Relaxed structures: VMnAl2

Biaxial strain was applied to VMnAl2 in the (001) plane. Positive strain is tensile. The atoms and the rest of the lattice relaxed, so that the only stress is the imposed one.

VMnAl2 (P4/mmm), spin-polarized, relaxed in LDA (our DFT code):
{"group": "P4/mmm", "cell": {"a": 2.685, "c": 7.132}, "sites": [["Al", "2h", 0.5, 0.5, 0.2666], ["Mn", "1b", 0, 0, 0.5], ["V", "1a", 0, 0, 0]]}

VMnAl2 (P4/mmm), -3% biaxial strain in the (001) plane, spin-polarized, relaxed in PBEsol (VASP):
{"group": "P4/mmm", "cell": {"a": 2.61, "c": 7.703}, "sites": [["Al", "2h", 0.5, 0.5, 0.2627], ["Mn", "1b", 0, 0, 0.5], ["V", "1a", 0, 0, 0]]}

VMnAl2 (P4/mmm), -3% biaxial strain in the (001) plane, spin-polarized, relaxed in LDA (our DFT code):
{"group": "P4/mmm", "cell": {"a": 2.605, "c": 7.521}, "sites": [["Al", "2h", 0.5, 0.5, 0.2644], ["Mn", "1b", 0, 0, 0.5], ["V", "1a", 0, 0, 0]]}

VMnAl2 (P4/mmm), -3% biaxial strain in the (001) plane, spin-polarized, relaxed in r2SCAN (our DFT code) (doubtful):
{"group": "P4/mmm", "cell": {"a": 2.599, "c": 7.926}, "sites": [["Al", "2h", 0.5, 0.5, 0.2569], ["Mn", "1b", 0, 0, 0.5], ["V", "1a", 0, 0, 0]]}

VMnAl2 (P4/mmm), -1.5% biaxial strain in the (001) plane, spin-polarized, relaxed in PBEsol (VASP):
{"group": "P4/mmm", "cell": {"a": 2.651, "c": 7.585}, "sites": [["Al", "2h", 0.5, 0.5, 0.2628], ["Mn", "1b", 0, 0, 0.5], ["V", "1a", 0, 0, 0]]}

VMnAl2 (P4/mmm), -1.5% biaxial strain in the (001) plane, spin-polarized, relaxed in LDA (our DFT code):
{"group": "P4/mmm", "cell": {"a": 2.645, "c": 7.331}, "sites": [["Al", "2h", 0.5, 0.5, 0.2653], ["Mn", "1b", 0, 0, 0.5], ["V", "1a", 0, 0, 0]]}

VMnAl2 (P4/mmm), -1.5% biaxial strain in the (001) plane, spin-polarized, relaxed in r2SCAN (our DFT code) (doubtful):
{"group": "P4/mmm", "cell": {"a": 2.639, "c": 7.85}, "sites": [["Al", "2h", 0.5, 0.5, 0.2566], ["Mn", "1b", 0, 0, 0.5], ["V", "1a", 0, 0, 0]]}

VMnAl2 (P4/mmm), +1.5% biaxial strain in the (001) plane, spin-polarized, relaxed in PBEsol (VASP):
{"group": "P4/mmm", "cell": {"a": 2.731, "c": 7.183}, "sites": [["Al", "2h", 0.5, 0.5, 0.2654], ["Mn", "1b", 0, 0, 0.5], ["V", "1a", 0, 0, 0]]}

VMnAl2 (P4/mmm), +1.5% biaxial strain in the (001) plane, spin-polarized, relaxed in LDA (our DFT code):
{"group": "P4/mmm", "cell": {"a": 2.726, "c": 6.973}, "sites": [["Al", "2h", 0.5, 0.5, 0.2675], ["Mn", "1b", 0, 0, 0.5], ["V", "1a", 0, 0, 0]]}

VMnAl2 (P4/mmm), +1.5% biaxial strain in the (001) plane, spin-polarized, relaxed in r2SCAN (our DFT code) (doubtful):
{"group": "P4/mmm", "cell": {"a": 2.72, "c": 7.678}, "sites": [["Al", "2h", 0.5, 0.5, 0.2558], ["Mn", "1b", 0, 0, 0.5], ["V", "1a", 0, 0, 0]]}

VMnAl2 (P4/mmm), +3% biaxial strain in the (001) plane, spin-polarized, relaxed in PBEsol (VASP):
{"group": "P4/mmm", "cell": {"a": 2.772, "c": 7.03}, "sites": [["Al", "2h", 0.5, 0.5, 0.2662], ["Mn", "1b", 0, 0, 0.5], ["V", "1a", 0, 0, 0]]}

VMnAl2 (P4/mmm), +3% biaxial strain in the (001) plane, spin-polarized, relaxed in LDA (our DFT code):
{"group": "P4/mmm", "cell": {"a": 2.766, "c": 6.817}, "sites": [["Al", "2h", 0.5, 0.5, 0.2684], ["Mn", "1b", 0, 0, 0.5], ["V", "1a", 0, 0, 0]]}

VMnAl2 (P4/mmm), +3% biaxial strain in the (001) plane, spin-polarized, relaxed in r2SCAN (our DFT code) (doubtful):
{"group": "P4/mmm", "cell": {"a": 2.76, "c": 7.543}, "sites": [["Al", "2h", 0.5, 0.5, 0.2558], ["Mn", "1b", 0, 0, 0.5], ["V", "1a", 0, 0, 0]]}

VMnAl2 (P4/mmm), +3% biaxial strain in the (001) plane, other dimensions held, spin-polarized, relaxed in PBEsol (VASP):
{"group": "P4/mmm", "cell": {"a": 2.772, "c": 7.377}, "sites": [["Al", "2h", 0.5, 0.5, 0.2642], ["Mn", "1b", 0, 0, 0.5], ["V", "1a", 0, 0, 0]]}

VMnAl2 (P4/mmm), +3% biaxial strain in the (001) plane, other dimensions held, spin-polarized, relaxed in LDA (our DFT code):
{"group": "P4/mmm", "cell": {"a": 2.766, "c": 7.131}, "sites": [["Al", "2h", 0.5, 0.5, 0.2672], ["Mn", "1b", 0, 0, 0.5], ["V", "1a", 0, 0, 0]]}

VMnAl2 (P4/mmm), +3% biaxial strain in the (001) plane, other dimensions held, spin-polarized, relaxed in r2SCAN (our DFT code) (doubtful):
{"group": "P4/mmm", "cell": {"a": 2.76, "c": 7.774}, "sites": [["Al", "2h", 0.5, 0.5, 0.2534], ["Mn", "1b", 0, 0, 0.5], ["V", "1a", 0, 0, 0]]}
